Relaxed structures: HfSn3Zr4N2

In HfSn3Zr4N2, every N atom was replaced by C, O or P. Each began in the structure of HfSn3Zr4N2, and the atoms and the lattice relaxed within its symmetry.

HfSn3Zr4N2 (Fmmm), relaxed in mBEEF (VASP):
{"group": "Fmmm", "cell": {"a": 8.64, "b": 8.865, "c": 9.987}, "sites": [["Hf", "4b", 0, 0, 0.5], ["N", "8h", 0, 0.2339, 0.5], ["Sn", "4a", 0, 0, 0], ["Sn", "8c", 0, 0.25, 0.25], ["Zr", "8d", 0.25, 0, 0.25], ["Zr", "8e", 0.25, 0.25, 0]]}

HfSn3Zr4N2 (Fmmm), relaxed in HSE06 (our DFT code):
{"group": "Fmmm", "cell": {"a": 8.636, "b": 8.893, "c": 10.058}, "sites": [["Hf", "4b", 0, 0, 0.5], ["N", "8h", 0, 0.2352, 0.5], ["Sn", "4a", 0, 0, 0], ["Sn", "8c", 0, 0.25, 0.25], ["Zr", "8d", 0.25, 0, 0.25], ["Zr", "8e", 0.25, 0.25, 0]]}

HfSn3Zr4N2 (Fmmm), relaxed in HISS (our DFT code):
{"group": "Fmmm", "cell": {"a": 8.616, "b": 8.873, "c": 10.061}, "sites": [["Hf", "4b", 0, 0, 0.5], ["N", "8h", 0, 0.235, 0.5], ["Sn", "4a", 0, 0, 0], ["Sn", "8c", 0, 0.25, 0.25], ["Zr", "8d", 0.25, 0, 0.25], ["Zr", "8e", 0.25, 0.25, 0]]}

HfSn3Zr4C2 (Fmmm), unstable to distortion according to a learned potential, relaxed in PBEsol (our DFT code):
{"group": "Fmmm", "cell": {"a": 8.67, "b": 8.87, "c": 10.043}, "sites": [["C", "8g", 0.244, 0, 0.5], ["Hf", "4b", 0, 0, 0.5], ["Sn", "4a", 0, 0, 0], ["Sn", "8d", 0.25, 0, 0.25], ["Zr", "8c", 0, 0.25, 0.25], ["Zr", "8e", 0.25, 0.25, 0]]}

HfSn3Zr4C2 (Fmmm), unstable to distortion according to a learned potential, relaxed in mBEEF (VASP):
{"group": "Fmmm", "cell": {"a": 8.727, "b": 8.896, "c": 10.04}, "sites": [["C", "8g", 0.2423, 0, 0.5], ["Hf", "4b", 0, 0, 0.5], ["Sn", "4a", 0, 0, 0], ["Sn", "8d", 0.25, 0, 0.25], ["Zr", "8c", 0, 0.25, 0.25], ["Zr", "8e", 0.25, 0.25, 0]]}

HfSn3Zr4O2 (Fmmm), unstable to distortion according to a learned potential, relaxed in PBEsol (our DFT code):
{"group": "Fmmm", "cell": {"a": 8.483, "b": 8.79, "c": 10.21}, "sites": [["Hf", "4b", 0, 0, 0.5], ["O", "8h", 0, 0.2363, 0.5], ["Sn", "4a", 0, 0, 0], ["Sn", "8c", 0, 0.25, 0.25], ["Zr", "8d", 0.25, 0, 0.25], ["Zr", "8e", 0.25, 0.25, 0]]}

HfSn3Zr4O2 (Fmmm), unstable to distortion according to a learned potential, relaxed in mBEEF (VASP):
{"group": "Fmmm", "cell": {"a": 8.528, "b": 8.76, "c": 10.323}, "sites": [["Hf", "4b", 0, 0, 0.5], ["O", "8h", 0, 0.2345, 0.5], ["Sn", "4a", 0, 0, 0], ["Sn", "8c", 0, 0.25, 0.25], ["Zr", "8d", 0.25, 0, 0.25], ["Zr", "8e", 0.25, 0.25, 0]]}

HfSn3Zr4P2 (Fmmm), unstable to distortion according to a learned potential, relaxed in PBEsol (our DFT code):
{"group": "Fmmm", "cell": {"a": 9.511, "b": 9.77, "c": 10.208}, "sites": [["Hf", "4b", 0, 0, 0.5], ["P", "8h", 0, 0.2434, 0.5], ["Sn", "4a", 0, 0, 0], ["Sn", "8c", 0, 0.25, 0.25], ["Zr", "8d", 0.25, 0, 0.25], ["Zr", "8e", 0.25, 0.25, 0]]}

HfSn3Zr4P2 (Fmmm), unstable to distortion according to a learned potential, relaxed in mBEEF (VASP):
{"group": "Fmmm", "cell": {"a": 9.555, "b": 9.821, "c": 10.21}, "sites": [["Hf", "4b", 0, 0, 0.5], ["P", "8h", 0, 0.2423, 0.5], ["Sn", "4a", 0, 0, 0], ["Sn", "8c", 0, 0.25, 0.25], ["Zr", "8d", 0.25, 0, 0.25], ["Zr", "8e", 0.25, 0.25, 0]]}

HfSn3Zr4P2 (Fmmm), unstable to distortion according to a learned potential, relaxed in HSE06 (our DFT code):
{"group": "Fmmm", "cell": {"a": 9.54, "b": 9.838, "c": 10.345}, "sites": [["Hf", "4b", 0, 0, 0.5], ["P", "8h", 0, 0.2429, 0.5], ["Sn", "4a", 0, 0, 0], ["Sn", "8c", 0, 0.25, 0.25], ["Zr", "8d", 0.25, 0, 0.25], ["Zr", "8e", 0.25, 0.25, 0]]}

HfSn3Zr4P2 (Fmmm), unstable to distortion according to a learned potential, relaxed in HISS (our DFT code):
{"group": "Fmmm", "cell": {"a": 9.531, "b": 9.831, "c": 10.305}, "sites": [["Hf", "4b", 0, 0, 0.5], ["P", "8h", 0, 0.2429, 0.5], ["Sn", "4a", 0, 0, 0], ["Sn", "8c", 0, 0.25, 0.25], ["Zr", "8d", 0.25, 0, 0.25], ["Zr", "8e", 0.25, 0.25, 0]]}
